Relaxed structures: Zr2MnCu

The Mn and Cu atoms of Zr2MnCu were arranged in different patterns on the sites that they share. All patterns used one cell of 16 atoms with 8 of these sites, and the atoms and the lattice relaxed.

Zr2MnCu (P4/mmm), P4/mmm order with 33% unlike pairs, relaxed in r2SCAN (VASP):
{"group": "P4/mmm", "cell": {"a": 3.224, "c": 6.425}, "sites": [["Cu", "1d", 0.5, 0.5, 0.5], ["Mn", "1c", 0.5, 0.5, 0], ["Zr", "2g", 0, 0, 0.2378]]}

Zr2MnCu (P4/mmm), P4/mmm order with 33% unlike pairs, relaxed in PBEsol (Quantum ESPRESSO):
{"group": "P4/mmm", "cell": {"a": 3.184, "c": 6.378}, "sites": [["Cu", "1d", 0.5, 0.5, 0.5], ["Mn", "1c", 0.5, 0.5, 0], ["Zr", "2g", 0, 0, 0.2378]]}

Zr2MnCu (I4/mmm), relaxed in r2SCAN (VASP):
{"group": "I4/mmm", "cell": {"a": 4.547, "c": 6.422}, "sites": [["Cu", "2b", 0, 0, 0.5], ["Mn", "2a", 0, 0, 0], ["Zr", "4d", 0, 0.5, 0.25]]}

Zr2MnCu (I4/mmm), relaxed in PBEsol (Quantum ESPRESSO):
{"group": "I4/mmm", "cell": {"a": 4.495, "c": 6.374}, "sites": [["Cu", "2b", 0, 0, 0.5], ["Mn", "2a", 0, 0, 0], ["Zr", "4d", 0, 0.5, 0.25]]}

Zr2MnCu (Immm), relaxed in PBEsol (Quantum ESPRESSO):
{"group": "Immm", "cell": {"a": 6.347, "b": 6.37, "c": 12.738}, "sites": [["Cu", "2a", 0, 0, 0], ["Cu", "2d", 0, 0.5, 0], ["Cu", "4i", 0, 0, 0.2454], ["Mn", "2b", 0, 0.5, 0.5], ["Mn", "2c", 0, 0, 0.5], ["Mn", "4j", 0, 0.5, 0.2514], ["Zr", "16o", 0.2421, 0.2498, 0.375]]}

Zr2MnCu (P4/mmm), P4/mmm order with 67% unlike pairs, relaxed in r2SCAN (VASP):
{"group": "P4/mmm", "cell": {"a": 4.522, "c": 3.245}, "sites": [["Cu", "1c", 0.5, 0.5, 0], ["Mn", "1a", 0, 0, 0], ["Zr", "2e", 0, 0.5, 0.5]]}

Zr2MnCu (P4/mmm), P4/mmm order with 67% unlike pairs, relaxed in PBEsol (Quantum ESPRESSO):
{"group": "P4/mmm", "cell": {"a": 4.489, "c": 3.188}, "sites": [["Cu", "1c", 0.5, 0.5, 0], ["Mn", "1a", 0, 0, 0], ["Zr", "2e", 0, 0.5, 0.5]]}
